Relaxed structures: NiWO4

The amount of Al in NiWO4 was varied, by putting it in place of one W atom in cells of 48 and 24 atoms. In each cell the atoms and the lattice relaxed.

Al substituting for W in NiWO4 (P2/c), 12.5% Al, spin-polarized, not the ground state, relaxed in PBEsol:
{"group": "C2", "cell": {"a": 13.224, "b": 11.066, "c": 8.939, "beta": 132.28}, "sites": [["Al", "2a", 0, 0.5368, 0], ["Ni", "4c", 0.0005, 0.7992, 0.7505], ["Ni", "4c", 0.0025, 0.3041, 0.2523], ["Ni", "4c", 0.2452, 0.4495, 0.4928], ["Ni", "4c", 0.2487, 0.4531, 0.0029], ["O", "4c", 0.0783, 0.4346, 0.7122], ["O", "4c", 0.079, 0.9358, 0.7098], ["O", "4c", 0.0826, 0.9354, 0.2153], ["O", "4c", 0.0833, 0.426, 0.2179], ["O", "4c", 0.0844, 0.6796, 0.1981], ["O", "4c", 0.0872, 0.1839, 0.7038], ["O", "4c", 0.0874, 0.181, 0.2022], ["O", "4c", 0.0902, 0.6808, 0.7022], ["O", "4c", 0.1607, 0.0696, 0.5454], ["O", "4c", 0.161, 0.0707, 0.0482], ["O", "4c", 0.1621, 0.569, 0.5487], ["O", "4c", 0.1644, 0.5663, 0.0577], ["O", "4c", 0.1677, 0.3164, 0.035], ["O", "4c", 0.1694, 0.8163, 0.537], ["O", "4c", 0.1704, 0.8188, 0.0369], ["O", "4c", 0.172, 0.3112, 0.5426], ["W", "2a", 0, 0.0353, 0], ["W", "2b", 0, 0.0419, 0.5], ["W", "2b", 0, 0.5371, 0.5], ["W", "4c", 0.2398, 0.707, 0.2368], ["W", "4c", 0.2476, 0.2161, 0.2481]]}

Al substituting for W in NiWO4 (P2/c), 12.5% Al, spin-polarized, not the ground state, relaxed in r2SCAN+rVV10:
{"group": "C2", "cell": {"a": 13.279, "b": 11.161, "c": 9.019, "beta": 132.53}, "sites": [["Al", "2a", 0, 0.5487, 0], ["Ni", "4c", 0.001, 0.7966, 0.2493], ["Ni", "4c", 0.0058, 0.3019, 0.2484], ["Ni", "4c", 0.2428, 0.4514, 0.487], ["Ni", "4c", 0.2478, 0.4544, 0.0041], ["O", "4c", 0.0783, 0.9341, 0.7079], ["O", "4c", 0.0785, 0.4352, 0.7105], ["O", "4c", 0.0797, 0.4359, 0.2141], ["O", "4c", 0.0809, 0.9347, 0.2115], ["O", "4c", 0.0871, 0.6795, 0.1972], ["O", "4c", 0.0891, 0.1807, 0.7039], ["O", "4c", 0.0902, 0.178, 0.2025], ["O", "4c", 0.0904, 0.679, 0.7027], ["O", "4c", 0.1585, 0.0699, 0.5447], ["O", "4c", 0.1597, 0.0705, 0.0469], ["O", "4c", 0.16, 0.5693, 0.5479], ["O", "4c", 0.1637, 0.568, 0.0566], ["O", "4c", 0.1687, 0.317, 0.0433], ["O", "4c", 0.1708, 0.8136, 0.5393], ["O", "4c", 0.1727, 0.8183, 0.0379], ["O", "4c", 0.1736, 0.3109, 0.545], ["W", "2a", 0, 0.0329, 0], ["W", "2b", 0, 0.0379, 0.5], ["W", "2b", 0, 0.5341, 0.5], ["W", "4c", 0.245, 0.7102, 0.2398], ["W", "4c", 0.2498, 0.2141, 0.2496]]}

Al substituting for W in NiWO4 (P2/c), 25% Al, spin-polarized, not the ground state, relaxed in r2SCAN:
24
Lattice="4.4361 0 -4.8698 -4.462 0 -4.8967 4.4491 5.5035 0.0135" pbc="T T T"
Ni 4.426 4.627 -8.532
W 2.182 1.83 -8.423
O -1.096 0.687 -7.774
O 3.101 3.384 -7.673
O 1.118 2.078 -6.902
O 5.47 4.841 -6.833
Ni -0.077 0.771 -6.092
Al 2.208 3.711 -6.097
O 3.299 2.078 -5.293
O 7.845 4.841 -5.335
O -1.237 2.142 -5.217
O 3.416 4.906 -5.242
O 1.039 0.647 -4.457
O 1.316 3.384 -4.521
O 5.617 3.378 -4.516
O -3.385 0.687 -4.447
W 2.235 1.83 -3.772
Ni 4.439 4.7 -3.649
O -1.058 0.647 -2.868
O 3.261 3.378 -2.782
O 1.218 2.142 -2.108
O 5.463 4.906 -2.056
Ni 0.058 0.771 -1.233
W 2.221 3.673 -1.214

Al substituting for W in NiWO4 (P2/c), 25% Al, spin-polarized, not the ground state, relaxed in PBEsol:
24
Lattice="4.3986 0 -4.8705 -4.4178 0 -4.8915 4.4082 5.4728 0.0105" pbc="T T T"
Ni 4.391 4.631 -8.531
W 2.177 1.832 -8.423
O -1.064 0.671 -7.768
O 3.115 3.372 -7.692
O 1.123 2.078 -6.898
O 5.408 4.82 -6.851
Ni -0.07 0.761 -6.094
Al 2.192 3.697 -6.096
O 3.262 2.078 -5.295
O 7.792 4.82 -5.32
O -1.209 2.119 -5.228
O 3.375 4.881 -5.241
O 1.022 0.627 -4.468
O 1.269 3.372 -4.5
O 5.56 3.36 -4.512
O -3.369 0.671 -4.445
W 2.207 1.832 -3.769
Ni 4.401 4.669 -3.65
O -1.037 0.627 -2.853
O 3.242 3.36 -2.789
O 1.195 2.119 -2.094
O 5.427 4.881 -2.059
Ni 0.056 0.761 -1.227
W 2.202 3.64 -1.215

Al substituting for W in NiWO4 (P2/c), 25% Al, spin-polarized, not the ground state, relaxed in r2SCAN+rVV10:
24
Lattice="4.414 0 -4.8555 -4.4444 0 -4.8866 4.4292 5.4885 0.0155" pbc="T T T"
Ni 4.403 4.616 -8.509
W 2.168 1.825 -8.4
O -1.093 0.682 -7.752
O 3.091 3.375 -7.656
O 1.105 2.078 -6.88
O 5.442 4.833 -6.817
Ni -0.08 0.77 -6.077
Al 2.196 3.705 -6.081
O 3.286 2.078 -5.282
O 7.807 4.833 -5.314
O -1.227 2.136 -5.205
O 3.394 4.894 -5.227
O 1.3 3.375 -4.506
O 5.584 3.365 -4.501
O 1.032 0.639 -4.45
O -3.374 0.682 -4.441
W 2.223 1.825 -3.762
Ni 4.418 4.685 -3.638
O -1.055 0.639 -2.857
O 3.252 3.365 -2.775
O 1.204 2.136 -2.101
O 5.442 4.894 -2.049
Ni 0.057 0.77 -1.23
W 2.211 3.664 -1.21
